Relaxed structures from a DFT study of P on Li's site in LiNbO3 (R3c)

They can include metastable forms and reference structures, such as a clean host or a free molecule. Learned potentials proposed many of the starting structures, and made any amorphous part.

A periodic cell (Li37Nb38O114P), relaxed in r2SCAN:
190
Lattice="7.7065 10.3818 4.6279 12.8441 -1.4831 -4.6279 -5.1376 11.8649 -4.6279" pbc="T T T"
O 8.475 9.083 -8.156
O 6.126 10.505 -7.644
O 8.682 11.8 -7.547
Li 5.164 8.886 -6.956
Li 10.322 8.931 -6.964
Li 7.717 13.413 -6.919
Nb 7.679 10.447 -6.279
Nb 10.298 5.929 -6.213
Nb 2.584 10.386 -6.25
Nb 10.283 14.884 -6.201
O 12.183 3.079 -5.363
O 6.824 5.759 -5.353
O 4.466 7.482 -5.367
O 9.578 7.477 -5.379
O 1.589 9.045 -5.354
O 6.755 9.021 -5.415
O 11.87 9.027 -5.356
O 9.379 10.145 -5.446
O 4.257 10.22 -5.364
O 1.876 11.935 -5.36
O 4.162 13.451 -5.36
O 6.823 14.644 -5.353
O 11.778 17.907 -5.378
O 9.304 4.56 -5.335
O 11.967 5.777 -5.338
O -0.935 10.158 -5.298
O 7.027 11.907 -5.332
O 12.159 11.941 -5.343
O 9.299 13.495 -5.347
O 11.951 14.684 -5.323
O 9.553 16.401 -5.34
Li 10.293 2.963 -4.612
Li 2.566 7.433 -4.616
Li 7.708 7.43 -4.634
Li 12.854 7.43 -4.608
Li -0.055 11.854 -4.63
Li 5.143 11.867 -4.6
Li 10.263 11.856 -4.636
Li 7.689 16.326 -4.609
Li 12.784 16.317 -4.617
Nb 2.554 13.306 -3.953
Nb 15.392 17.554 -4.045
Nb 10.301 -0.003 -3.927
Nb 7.724 4.455 -3.919
Nb 12.853 4.459 -3.911
Nb 5.154 8.908 -3.945
Nb 10.262 8.909 -3.941
Nb -0.024 8.951 -3.934
Nb 7.727 13.377 -3.905
Nb 12.839 13.351 -3.907
Nb 10.267 17.815 -3.911
Nb -2.502 13.488 -3.81
O 8.602 -0.173 -3.053
O 6.042 4.293 -3.051
O 3.259 6 -3.055
O 6.146 7.545 -3.073
O 1.012 7.566 -3.054
O 11.257 7.554 -3.055
O 3.493 8.74 -3.054
O 8.596 8.737 -3.059
O 5.84 10.448 -3.058
O 10.944 10.457 -3.073
O 8.705 11.987 -3.059
O 3.282 14.867 -3.063
O 0.994 16.437 -3.057
O 6.135 16.42 -3.051
O 3.437 17.595 -3.067
O 5.803 1.546 -3.033
O 10.975 1.541 -3.027
O 3.567 3.091 -3.033
O 8.708 3.085 -3.036
O 13.863 3.103 -3.034
O 11.181 4.272 -3.033
O 8.404 5.997 -3.05
O 13.524 6.013 -3.039
O -1.676 8.707 -3.018
O 13.73 8.738 -3.04
O 16.103 10.44 -3.026
O 0.689 10.472 -3.028
O 3.572 11.983 -3.05
O 13.824 11.986 -3.043
O -1.549 12.052 -2.988
O 0.918 13.194 -3.022
O 6.047 13.174 -3.041
O 11.169 13.188 -3.03
O 16.306 13.161 -3.045
O 8.419 14.898 -3.037
O 13.538 14.893 -3.038
O -1.773 15.015 -3.012
O 16.39 16.379 -2.987
O 11.279 16.459 -3.043
O 8.589 17.632 -3.035
O 13.788 17.62 -3.022
O 10.967 19.353 -3.04
Li 7.708 1.482 -2.331
Li 10.277 5.938 -2.31
Li 0.019 5.964 -2.318
Li 5.139 5.956 -2.317
Li 15.38 5.952 -2.3
Li 2.576 10.386 -2.305
Li 7.715 10.388 -2.31
Li 12.828 10.388 -2.29
Li 5.172 14.813 -2.303
Li 10.293 14.849 -2.289
Li 15.413 14.787 -2.258
Li 0.038 14.86 -2.266
Li 7.687 19.295 -2.283
Nb 2.611 16.201 -1.676
Nb 10.277 2.95 -1.61
Nb 0.021 3.005 -1.602
Nb 5.169 2.992 -1.608
Nb 2.55 7.44 -1.625
Nb 7.704 7.423 -1.615
Nb 12.828 7.427 -1.6
Nb 17.918 7.399 -1.646
Nb 0.013 11.878 -1.587
Nb 5.147 11.858 -1.606
Nb 10.273 11.873 -1.605
Nb 15.392 11.858 -1.584
Nb 7.72 16.321 -1.595
Nb 12.861 16.315 -1.603
Nb 5.048 20.638 -1.638
O 4.449 4.541 -0.754
O 4.238 7.241 -0.761
O 19.422 10.686 -0.771
O 1.567 20.306 -0.797
O 4.203 1.686 -0.655
O 1.677 2.802 -0.667
O 6.851 2.806 -0.737
O 9.587 4.497 -0.74
O 1.584 6.076 -0.726
O 6.714 6.065 -0.746
O 11.84 6.052 -0.738
O 9.378 7.23 -0.742
O 14.497 7.268 -0.713
O 17.32 8.943 -0.715
O 1.886 8.987 -0.739
O 7.021 8.969 -0.746
O 12.133 8.966 -0.726
O 4.16 10.504 -0.726
O 9.276 10.512 -0.741
O 14.397 10.499 -0.724
O 1.703 11.712 -0.717
O 6.826 11.694 -0.718
O 11.941 11.687 -0.724
O 17.032 11.713 -0.679
O 4.461 13.397 -0.735
O 9.588 13.41 -0.727
O 14.718 13.423 -0.732
O 1.577 14.922 -0.749
O 6.717 14.956 -0.738
O 11.86 14.951 -0.727
O 4.252 16.105 -0.745
O 9.402 16.139 -0.734
O 1.843 17.729 -0.703
O 7.045 17.842 -0.71
O 4.192 19.134 -0.746
O 2.165 0.172 -0.615
P 3.199 21.783 -0.394
Li 2.575 4.504 0.009
Li 7.701 4.466 -0.017
Li 5.136 8.883 -0.02
Li 10.253 8.893 -0.002
Li 15.412 8.925 0.019
Li 12.849 13.346 0.018
Li 2.584 13.352 0.037
Li 7.71 13.368 0.01
Li 5.215 17.715 0.019
Nb 5.113 5.926 0.688
Nb 10.262 5.896 0.693
Nb 2.555 10.404 0.707
Nb 7.702 10.397 0.707
Nb 12.807 10.374 0.734
Nb 5.14 14.821 0.718
Nb 10.291 14.838 0.711
O 5.796 7.486 1.516
O 8.701 8.978 1.497
O 3.451 5.802 1.599
O 10.941 7.44 1.57
O 3.54 9.009 1.565
O 13.829 9.024 1.598
O 6.041 10.202 1.604
O 11.153 10.183 1.616
O 8.419 11.894 1.639
O 6.161 13.47 1.55
O 8.605 14.663 1.58
O 5.824 16.371 1.586
Li 7.641 7.381 2.206
Li 5.165 11.889 2.334
Li 10.325 11.877 2.371

A periodic cell (Li15Nb16O48P), relaxed in r2SCAN:
80
Lattice="-5.1376 -8.8986 0 -10.2753 0 0 -5.1376 -2.9662 -9.2559" pbc="T T T"
Li -12.801 -7.459 -9.217
Li -7.603 -7.255 -9.192
Nb -17.901 -10.275 -8.754
Nb -10.293 -5.958 -8.543
Nb -15.392 -5.889 -8.54
Nb -13.006 -10.383 -8.448
O -9.593 -10.582 -7.94
O -11.977 -6.12 -7.662
O -9.668 -4.357 -7.673
O -11.926 -2.72 -7.654
O -14.666 -10.483 -7.603
O -12.222 -8.856 -7.625
O -17.319 -8.819 -7.637
O -14.444 -7.289 -7.644
O -9.292 -7.283 -7.611
O -6.799 -6.108 -7.647
O -14.702 -4.38 -7.64
O -6.858 -2.827 -7.567
Li -12.831 -4.399 -6.982
Li -10.341 -8.86 -6.91
Li -15.465 -8.843 -6.884
Li -7.792 -4.473 -6.921
Nb -12.878 -7.409 -6.221
Nb -7.69 -7.436 -6.238
Nb -10.325 -2.952 -6.217
Nb -5.176 -3.013 -6.244
O -10.912 -10.313 -5.423
O -8.689 -8.81 -5.375
O -11.181 -7.594 -5.358
O -11.324 -4.351 -5.395
O -6.139 -4.364 -5.359
O -13.77 -3.132 -5.37
O -16.133 -10.334 -5.271
O -13.85 -8.781 -5.32
O -16.307 -7.605 -5.31
O -13.567 -5.884 -5.328
O -8.387 -5.875 -5.343
O -8.657 -3.153 -5.347
Li -10.288 -5.944 -4.663
Li -7.678 -1.504 -4.671
Li -5.134 -5.941 -4.582
Li -2.598 -1.509 -4.606
Nb -15.418 -8.925 -3.89
Nb -10.235 -8.899 -3.948
Nb -12.825 -4.45 -3.936
Nb -7.678 -4.523 -3.921
O -11.922 -9.143 -3.133
O -9.568 -7.364 -3.053
O -11.815 -5.815 -3.083
O -4.24 -4.64 -3.052
O -12.182 -2.907 -3.06
O -6.963 -2.938 -3.109
O -6.797 -9.036 -2.963
O -14.684 -7.385 -3
O -6.676 -5.807 -2.993
O -9.37 -4.609 -3.037
O -9.286 -1.392 -3.008
O -4.127 -1.374 -3.048
Li -12.73 -7.502 -2.481
Li -7.713 -7.387 -2.255
Li -10.314 -2.952 -2.284
Li -5.104 -2.992 -2.301
Nb -7.648 -1.601 -1.684
Nb -10.236 -5.875 -1.636
Nb -4.913 -5.937 -1.579
Nb -2.6 -1.483 -1.585
O -13.131 -8.883 -0.798
O -13.438 -5.801 -0.789
O -11.23 -1.829 -0.754
O -5.964 -1.787 -0.785
O -8.404 -8.841 -0.664
O -11.167 -7.284 -0.718
O -8.604 -6.111 -0.707
O -10.908 -4.403 -0.703
O -8.67 -2.86 -0.701
O -3.56 -2.842 -0.69
O -6.285 -7.165 -0.612
O -5.758 -4.482 -0.639
P -5.003 -8.138 -0.232
Li -5.212 -0.083 -0.008

A periodic cell (Li15Nb16O48P, charge +1, atomic moments summing to 0.9 μB), relaxed in r2SCAN:
80
Lattice="-5.1376 -8.8986 0 -10.2753 0 0 -5.1376 -2.9662 -9.2559" pbc="T T T"
Li -12.846 -7.377 -9.241
Li -7.697 -7.284 -9.248
Nb -17.717 -10.298 -8.651
Nb -15.401 -5.96 -8.555
Nb -12.894 -10.364 -8.508
Nb -10.282 -5.895 -8.533
O -9.427 -10.68 -7.948
O -12.136 -8.837 -7.683
O -14.401 -7.339 -7.679
O -9.298 -7.272 -7.666
O -11.969 -6.097 -7.677
O -9.594 -4.353 -7.666
O -11.863 -2.827 -7.663
O -14.551 -10.52 -7.649
O -17.279 -8.831 -7.613
O -6.858 -6.099 -7.645
O -6.772 -2.796 -7.573
O -14.773 -4.507 -7.466
Li -10.28 -8.888 -6.973
Li -12.851 -4.446 -6.974
Li -7.717 -4.426 -6.998
Li -15.394 -8.85 -6.862
Nb -12.856 -7.402 -6.256
Nb -7.713 -7.357 -6.248
Nb -5.128 -3.022 -6.2
Nb -10.263 -2.941 -6.204
O -10.946 -10.304 -5.393
O -13.853 -8.762 -5.357
O -8.715 -8.759 -5.378
O -11.179 -7.58 -5.371
O -11.246 -4.349 -5.356
O -13.703 -3.094 -5.388
O -16.098 -10.312 -5.343
O -16.32 -7.572 -5.344
O -13.519 -5.866 -5.346
O -8.422 -5.855 -5.301
O -8.607 -3.124 -5.324
O -6.108 -4.293 -5.224
Li -12.841 -10.346 -4.708
Li -15.375 -5.949 -4.669
Li -7.707 -10.343 -4.646
Li -10.288 -5.973 -4.645
Nb -10.273 -8.896 -3.988
Nb -12.769 -4.435 -3.979
Nb -15.418 -8.846 -3.913
Nb -7.689 -4.514 -3.939
O -11.968 -9.058 -3.062
O -9.601 -7.355 -3.058
O -14.722 -7.294 -3.063
O -4.235 -4.56 -3.064
O -12.169 -2.889 -3.1
O -4.168 -1.362 -3.07
O -6.816 -9.062 -3.026
O -11.847 -5.785 -3.029
O -6.719 -5.818 -2.968
O -9.407 -4.576 -2.979
O -9.318 -1.313 -3.018
O -7.077 -2.932 -2.933
Li -12.81 -7.4 -2.41
Li -7.727 -7.44 -2.334
Li -10.299 -2.896 -2.297
Li -5.129 -2.903 -2.327
Nb -10.169 -5.872 -1.683
Nb -5 -5.743 -1.689
Nb -7.654 -1.516 -1.73
Nb -2.611 -1.49 -1.654
O -13.679 -8.624 -0.788
O -11.234 -7.347 -0.759
O -8.51 -6.147 -0.764
O -3.68 -2.821 -0.77
O -11.316 -1.958 -0.782
O -8.303 -8.813 -0.709
O -5.834 -7.348 -0.652
O -13.68 -5.985 -0.717
O -5.855 -4.386 -0.714
O -6.08 -1.598 -0.681
O -10.938 -4.526 -0.617
O -8.758 -2.688 -0.648
P -15.172 -8.568 -0.028
Li -5.072 -0.036 -0.028

A periodic cell (Li15Nb16O48P, charge +1, atomic moments summing to 0.9 μB), relaxed in r2SCAN:
80
Lattice="-5.1376 -8.8986 0 -10.2753 0 0 -5.1376 -2.9662 -9.2559" pbc="T T T"
Nb -17.857 -10.287 -8.553
Nb -15.365 -6.104 -8.563
Nb -12.986 -10.319 -8.534
Nb -10.287 -5.923 -8.544
O -14.648 -10.514 -7.682
O -12.136 -8.855 -7.702
O -17.201 -8.778 -7.666
O -14.403 -7.44 -7.67
O -9.268 -7.274 -7.684
O -11.959 -6.146 -7.675
O -6.831 -6.084 -7.714
O -9.626 -4.379 -7.669
O -11.886 -2.868 -7.713
O -9.204 -10.365 -7.509
O -14.688 -4.675 -7.451
O -6.993 -2.772 -7.49
Li -10.259 -8.836 -6.954
Li -7.76 -4.488 -6.95
Li -12.81 -4.481 -6.947
Li -15.422 -8.907 -6.844
Nb -5.129 -2.972 -6.593
Nb -7.677 -7.38 -6.266
Nb -12.863 -7.432 -6.233
Nb -10.295 -2.948 -6.241
O -16.142 -10.313 -5.364
O -10.887 -10.336 -5.368
O -13.831 -8.823 -5.359
O -16.281 -7.566 -5.361
O -11.161 -7.595 -5.372
O -8.407 -5.848 -5.371
O -11.291 -4.343 -5.373
O -13.775 -3.202 -5.366
O -8.674 -8.697 -5.321
O -13.51 -5.94 -5.308
O -6.167 -4.245 -5.346
O -8.682 -3.134 -5.31
Li -7.765 -10.349 -4.763
Li -15.387 -5.871 -4.783
Li -7.671 -1.542 -4.745
Li -10.273 -5.933 -4.635
Nb -10.356 -8.943 -4.048
Nb -7.616 -4.518 -4.026
Nb -12.824 -4.334 -4.014
Nb -15.416 -8.889 -3.929
O -11.871 -5.748 -3.073
O -9.367 -4.671 -3.063
O -11.99 -9.084 -3.029
O -6.818 -9.051 -3.043
O -14.707 -7.375 -3.027
O -9.662 -7.39 -3.043
O -6.708 -5.86 -2.992
O -4.24 -4.624 -3.002
O -12.123 -2.88 -2.997
O -7.082 -2.939 -2.973
O -9.33 -1.37 -3.032
O -4.138 -1.354 -3.01
Li -7.811 -7.421 -2.409
Li -12.775 -7.349 -2.423
Li -10.215 -3.04 -2.402
Li -5.163 -2.953 -2.368
Nb -10.264 -5.918 -1.753
Nb -5.041 -5.852 -1.717
Nb -7.695 -1.566 -1.716
Nb -2.685 -1.426 -1.703
O -11.348 -7.301 -0.796
O -8.58 -6.143 -0.779
O -10.972 -4.365 -0.77
O -8.399 -8.819 -0.728
O -13.745 -6.109 -0.711
O -5.811 -4.445 -0.718
O -8.755 -2.815 -0.687
O -3.537 -2.799 -0.726
O -6.076 -1.673 -0.723
O -13.928 -8.876 -0.591
O -5.916 -7.587 -0.58
O -11.054 -1.295 -0.597
Li -10.342 -8.902 -0.047
P -5.155 -8.894 -0.014
Li -7.676 -4.466 -0.044
Li -2.555 -4.382 -0.018

A periodic cell (Li15Nb16O48P, charge +4), relaxed in HSE06:
80
Lattice="-5.1376 -8.8986 0 -10.2753 0 0 -5.1376 -2.9662 -9.2559" pbc="T T T"
P -5.135 -2.963 -9.006
Nb -17.859 -10.372 -8.595
Nb -12.903 -10.277 -8.594
Nb -15.467 -6.034 -8.591
Nb -10.273 -5.929 -8.529
O -9.462 -10.762 -7.884
O -14.856 -4.219 -7.885
O -6.496 -2.819 -7.882
O -12.205 -8.848 -7.671
O -9.26 -7.233 -7.666
O -11.912 -6.165 -7.671
O -6.787 -6.147 -7.678
O -9.654 -4.402 -7.665
O -11.83 -2.798 -7.673
O -14.395 -10.619 -7.632
O -17.403 -8.916 -7.629
O -14.435 -7.162 -7.629
Li -10.282 -8.881 -7.022
Li -7.719 -4.468 -7.025
Li -12.816 -4.448 -7.025
Li -15.41 -8.898 -6.842
Nb -12.826 -7.371 -6.194
Nb -7.75 -7.418 -6.194
Nb -10.25 -2.998 -6.194
Nb -5.139 -2.966 -6.124
O -16.013 -10.348 -5.377
O -13.859 -8.692 -5.378
O -16.372 -7.652 -5.37
O -10.953 -10.352 -5.332
O -8.759 -8.732 -5.346
O -11.217 -7.621 -5.293
O -8.34 -5.899 -5.299
O -13.459 -5.847 -5.342
O -11.271 -4.275 -5.3
O -6.105 -4.31 -5.321
O -8.614 -3.217 -5.335
O -13.765 -3.132 -5.324
Li -12.92 -10.375 -4.685
Li -17.937 -10.309 -4.686
Li -15.37 -6.001 -4.684
Li -10.274 -5.93 -4.689
Nb -15.409 -8.895 -3.94
Nb -10.328 -8.883 -3.894
Nb -7.684 -4.502 -3.894
Nb -12.801 -4.398 -3.896
O -6.789 -9.119 -3.088
O -14.772 -7.359 -3.084
O -9.262 -1.323 -3.086
O -11.934 -9.092 -2.972
O -9.678 -7.372 -2.996
O -6.716 -5.792 -2.96
O -11.818 -5.725 -2.996
O -9.325 -4.703 -2.996
O -4.171 -4.687 -2.978
O -12.172 -2.917 -2.967
O -7.105 -2.941 -2.977
O -4.129 -1.272 -2.977
Li -7.743 -7.458 -2.479
Li -12.855 -7.361 -2.484
Li -10.215 -2.978 -2.482
Li -5.133 -2.962 -2.298
Nb -10.277 -5.926 -1.655
Nb -5.041 -5.928 -1.645
Nb -7.757 -1.561 -1.644
Nb -2.613 -1.396 -1.642
O -8.338 -8.793 -0.762
O -13.727 -6.175 -0.75
O -8.766 -2.821 -0.76
O -11.307 -7.275 -0.733
O -8.603 -6.151 -0.723
O -5.719 -4.483 -0.703
O -10.922 -4.368 -0.728
O -3.537 -2.707 -0.706
O -6.167 -1.703 -0.696
O -13.927 -8.959 -0.592
O -5.827 -7.58 -0.59
O -11.073 -1.254 -0.589
Li -7.644 -4.392 -0.031
Li -2.643 -4.419 -0.026
Li -5.123 -0.073 -0.03

A periodic cell (Li15Nb16O48P, charge +3, net moment 1 μB), relaxed in HSE06:
80
Lattice="-5.1376 -8.8986 0 -10.2753 0 0 -5.1376 -2.9662 -9.2559" pbc="T T T"
P -5.125 -2.957 -8.985
Nb -17.831 -10.393 -8.612
Nb -12.902 -10.269 -8.601
Nb -15.485 -6.059 -8.628
Nb -10.27 -5.923 -8.531
O -9.488 -10.748 -7.865
O -14.866 -4.201 -7.863
O -6.518 -2.814 -7.879
O -12.199 -8.852 -7.667
O -9.271 -7.235 -7.668
O -11.908 -6.156 -7.67
O -9.643 -4.404 -7.66
O -14.401 -10.615 -7.641
O -17.409 -8.914 -7.619
O -14.42 -7.169 -7.646
O -6.796 -6.134 -7.638
O -11.834 -2.819 -7.637
Li -10.274 -8.893 -7.032
Li -12.829 -4.451 -7.037
Li -7.7 -4.465 -7.038
Li -15.412 -8.892 -6.851
Nb -12.834 -7.367 -6.206
Nb -7.727 -7.413 -6.225
Nb -10.254 -2.994 -6.199
Nb -5.12 -2.971 -6.124
O -16.011 -10.347 -5.373
O -13.863 -8.692 -5.379
O -16.368 -7.653 -5.362
O -10.957 -10.36 -5.348
O -8.764 -8.719 -5.346
O -11.228 -7.62 -5.298
O -8.337 -5.899 -5.305
O -13.46 -5.845 -5.345
O -11.258 -4.278 -5.291
O -6.097 -4.315 -5.337
O -8.605 -3.201 -5.347
O -13.75 -3.132 -5.314
Li -12.909 -10.364 -4.695
Li -17.936 -10.293 -4.69
Li -15.367 -5.994 -4.677
Li -10.264 -5.942 -4.697
Nb -15.399 -8.89 -3.931
Nb -10.305 -8.894 -3.914
Nb -7.685 -4.508 -3.928
Nb -12.789 -4.399 -3.891
O -6.782 -9.113 -3.083
O -14.759 -7.361 -3.073
O -9.268 -1.322 -3.081
O -11.94 -9.099 -2.988
O -9.664 -7.428 -2.993
O -6.708 -5.786 -2.979
O -11.81 -5.735 -3
O -9.308 -4.67 -3.033
O -4.163 -4.686 -2.981
O -12.155 -2.921 -2.966
O -7.091 -2.926 -2.972
O -4.112 -1.298 -2.991
Li -7.734 -7.451 -2.505
Li -12.819 -7.366 -2.468
Li -10.2 -2.98 -2.475
Li -5.122 -2.966 -2.296
Nb -10.232 -5.916 -1.705
Nb -7.722 -1.574 -1.679
Nb -5.035 -5.928 -1.639
Nb -2.608 -1.39 -1.642
O -8.348 -8.809 -0.757
O -11.372 -7.322 -0.697
O -8.561 -6.155 -0.736
O -13.751 -6.148 -0.726
O -5.728 -4.473 -0.712
O -10.964 -4.307 -0.681
O -8.752 -2.792 -0.749
O -3.523 -2.712 -0.704
O -6.143 -1.7 -0.697
O -13.929 -8.939 -0.577
O -5.832 -7.577 -0.591
O -11.07 -1.244 -0.584
Li -7.654 -4.385 -0.043
Li -2.616 -4.419 -0.008
Li -5.139 -0.049 -0.038

A periodic cell (Li15Nb16O48P, charge +2), relaxed in HSE06:
80
Lattice="-5.1376 -8.8986 0 -10.2753 0 0 -5.1376 -2.9662 -9.2559" pbc="T T T"
Li -12.779 -7.427 -9.211
P -14.945 -3.026 -9.038
Nb -17.715 -10.295 -8.613
Nb -15.52 -6.116 -8.645
Nb -12.826 -10.379 -8.507
Nb -10.259 -5.916 -8.521
O -9.349 -10.793 -7.873
O -14.781 -4.276 -7.936
O -14.482 -10.579 -7.655
O -9.237 -7.236 -7.656
O -11.897 -6.147 -7.651
O -9.632 -4.388 -7.651
O -17.302 -8.834 -7.61
O -12.214 -8.838 -7.633
O -14.415 -7.212 -7.648
O -6.764 -6.117 -7.611
O -11.817 -2.759 -7.624
O -6.729 -2.759 -7.543
Li -10.287 -8.838 -6.983
Li -12.797 -4.434 -6.969
Li -7.733 -4.437 -6.99
Li -15.345 -8.894 -6.846
Nb -12.834 -7.397 -6.215
Nb -7.72 -7.417 -6.177
Nb -10.259 -2.945 -6.205
Nb -5.198 -2.957 -6.141
O -8.726 -8.737 -5.358
O -13.486 -5.859 -5.378
O -13.792 -3.177 -5.404
O -16.013 -10.326 -5.318
O -10.914 -10.326 -5.317
O -13.861 -8.688 -5.331
O -16.373 -7.616 -5.3
O -11.213 -7.625 -5.311
O -8.375 -5.877 -5.311
O -11.269 -4.263 -5.349
O -6.121 -4.321 -5.331
O -8.618 -3.17 -5.319
Li -12.891 -10.342 -4.683
Li -10.334 -5.924 -4.716
Li -15.381 -5.953 -4.622
Li -12.825 -1.49 -4.645
Nb -15.405 -8.884 -3.867
Nb -10.292 -8.889 -3.879
Nb -7.732 -4.501 -3.948
Nb -12.846 -4.449 -3.936
O -12.249 -2.909 -3.097
O -11.91 -9.094 -2.99
O -6.767 -9.115 -3.012
O -14.784 -7.355 -3.001
O -9.611 -7.367 -3.008
O -11.845 -5.756 -3.049
O -6.72 -5.733 -3.045
O -4.207 -4.659 -3.047
O -9.358 -4.635 -2.995
O -7.028 -2.94 -3.04
O -9.241 -1.289 -3.001
O -4.148 -1.299 -3.025
Li -12.857 -7.382 -2.416
Li -10.333 -2.893 -2.426
Li -7.643 -7.443 -2.287
Li -5.056 -2.991 -2.302
Nb -10.207 -5.929 -1.692
Nb -7.629 -1.674 -1.681
Nb -5.133 -5.883 -1.594
Nb -2.576 -1.486 -1.612
O -11.281 -7.304 -0.758
O -11.243 -1.948 -0.819
O -8.273 -8.858 -0.686
O -6.298 -7.016 -0.739
O -13.789 -6.199 -0.674
O -8.723 -6.12 -0.665
O -10.983 -4.514 -0.657
O -5.736 -4.344 -0.725
O -8.687 -2.847 -0.745
O -3.601 -2.78 -0.722
O -6.062 -1.679 -0.701
O -13.484 -8.982 -0.532
Li -2.698 -4.432 -0.045
Li -5.042 -0.054 -0.006

A periodic cell (Li15Nb16O48P, charge +1, net moment 1 μB), relaxed in HSE06:
80
Lattice="-5.1376 -8.8986 0 -10.2753 0 0 -5.1376 -2.9662 -9.2559" pbc="T T T"
Li -12.795 -7.418 -9.225
P -14.94 -3.027 -9.021
Nb -15.507 -6.144 -8.68
Nb -17.7 -10.303 -8.617
Nb -12.835 -10.367 -8.511
Nb -10.258 -5.914 -8.519
O -9.36 -10.78 -7.863
O -14.786 -4.261 -7.907
O -9.253 -7.243 -7.655
O -14.484 -10.574 -7.644
O -17.297 -8.835 -7.599
O -12.204 -8.837 -7.627
O -14.387 -7.216 -7.645
O -11.895 -6.137 -7.644
O -6.774 -6.131 -7.601
O -9.622 -4.39 -7.645
O -11.81 -2.769 -7.599
O -6.747 -2.756 -7.543
Li -10.285 -8.831 -6.965
Li -12.802 -4.426 -6.963
Li -7.713 -4.446 -7.009
Li -15.346 -8.883 -6.849
Nb -12.842 -7.393 -6.217
Nb -7.693 -7.403 -6.208
Nb -5.189 -2.969 -6.156
Nb -10.256 -2.943 -6.202
O -8.736 -8.724 -5.354
O -13.487 -5.856 -5.37
O -13.786 -3.174 -5.391
O -16.011 -10.329 -5.307
O -10.926 -10.345 -5.329
O -13.862 -8.688 -5.327
O -16.364 -7.623 -5.293
O -11.217 -7.626 -5.317
O -8.376 -5.883 -5.323
O -11.263 -4.269 -5.347
O -6.109 -4.335 -5.349
O -8.607 -3.159 -5.32
Li -12.884 -10.329 -4.681
Li -10.319 -5.931 -4.721
Li -17.962 -10.379 -4.646
Li -15.385 -5.953 -4.612
Nb -7.722 -4.505 -3.972
Nb -15.405 -8.878 -3.861
Nb -10.26 -8.903 -3.905
Nb -12.839 -4.447 -3.93
O -6.7 -5.735 -3.053
O -12.228 -2.913 -3.09
O -11.916 -9.112 -2.996
O -6.769 -9.107 -3.006
O -14.768 -7.357 -2.993
O -9.607 -7.418 -3.005
O -11.845 -5.762 -3.05
O -4.199 -4.653 -3.04
O -9.345 -4.644 -3.035
O -7.029 -2.946 -3.001
O -9.247 -1.288 -3
O -4.135 -1.329 -3.037
Li -12.823 -7.386 -2.415
Li -10.308 -2.9 -2.41
Li -7.64 -7.43 -2.277
Li -5.055 -2.996 -2.287
Nb -10.178 -5.925 -1.722
Nb -7.603 -1.654 -1.703
Nb -5.131 -5.88 -1.59
Nb -2.581 -1.487 -1.611
O -11.261 -1.927 -0.81
O -8.28 -8.862 -0.68
O -11.314 -7.323 -0.731
O -6.286 -7.022 -0.738
O -13.796 -6.186 -0.662
O -8.702 -6.134 -0.659
O -5.743 -4.342 -0.72
O -8.705 -2.814 -0.738
O -3.601 -2.787 -0.718
O -6.052 -1.675 -0.689
O -10.979 -4.491 -0.622
O -13.477 -8.979 -0.508
Li -2.676 -4.428 -0.023
Li -5.051 -0.039 -0.009

A periodic cell (Li15Nb16O48P), relaxed in HSE06:
80
Lattice="-5.1376 -8.8986 0 -10.2753 0 0 -5.1376 -2.9662 -9.2559" pbc="T T T"
Li -15.441 -11.824 -9.246
Li -12.755 -7.52 -9.248
Li -7.71 -7.387 -9.236
Nb -12.822 -10.389 -8.506
Nb -18.015 -10.343 -8.509
Nb -15.36 -5.974 -8.517
Nb -10.265 -5.921 -8.506
O -14.498 -10.577 -7.658
O -9.265 -7.245 -7.67
O -6.747 -6.162 -7.684
O -9.621 -4.388 -7.669
O -11.863 -2.79 -7.688
O -9.32 -10.566 -7.588
O -17.338 -8.875 -7.635
O -12.22 -8.854 -7.6
O -14.418 -7.278 -7.596
O -11.889 -6.153 -7.647
O -14.766 -4.477 -7.631
O -6.765 -2.773 -7.568
Li -12.824 -4.454 -6.963
Li -7.702 -4.458 -7.002
Li -10.267 -8.883 -6.948
Li -15.392 -8.918 -6.791
Nb -12.873 -7.432 -6.187
Nb -7.672 -7.433 -6.203
Nb -5.142 -2.965 -6.245
Nb -10.281 -2.923 -6.228
O -13.471 -5.872 -5.36
O -8.368 -5.886 -5.365
O -11.284 -4.263 -5.365
O -6.137 -4.292 -5.38
O -13.775 -3.166 -5.354
O -16.002 -10.351 -5.296
O -10.902 -10.357 -5.32
O -8.71 -8.721 -5.339
O -16.379 -7.626 -5.299
O -11.194 -7.622 -5.305
O -8.641 -3.188 -5.35
O -13.819 -8.688 -5.246
Li -17.936 -10.332 -4.696
Li -15.395 -5.957 -4.658
Li -7.739 -1.495 -4.669
Li -10.31 -5.906 -4.649
Nb -7.752 -4.508 -4.004
Nb -12.834 -4.416 -3.953
Nb -10.326 -8.847 -3.939
Nb -15.365 -8.909 -3.646
O -6.888 -9.102 -3.092
O -14.719 -7.218 -3.083
O -11.863 -5.748 -3.066
O -6.699 -5.747 -3.116
O -4.198 -4.578 -3.052
O -6.975 -2.997 -3.065
O -9.139 -1.48 -3.102
O -11.891 -9.138 -3.014
O -9.657 -7.392 -2.992
O -9.339 -4.704 -3.037
O -12.189 -2.909 -3.05
O -4.161 -1.334 -2.992
Li -12.823 -7.382 -2.366
Li -10.279 -3.031 -2.383
Li -5.093 -2.995 -2.374
Li -7.729 -7.363 -2.327
Nb -5.157 -5.825 -1.662
Nb -7.597 -1.76 -1.692
Nb -2.699 -1.468 -1.725
Nb -10.347 -5.93 -1.578
P -15.35 -9.03 -1.021
O -10.969 -1.643 -0.879
O -13.694 -9.109 -0.817
O -11.414 -7.27 -0.771
O -6.419 -6.798 -0.76
O -5.684 -4.235 -0.789
O -8.24 -8.856 -0.71
O -13.866 -6.213 -0.679
O -10.966 -4.377 -0.738
O -8.622 -2.952 -0.703
O -3.461 -2.769 -0.679
O -6.037 -1.627 -0.707
O -8.82 -6.139 -0.616
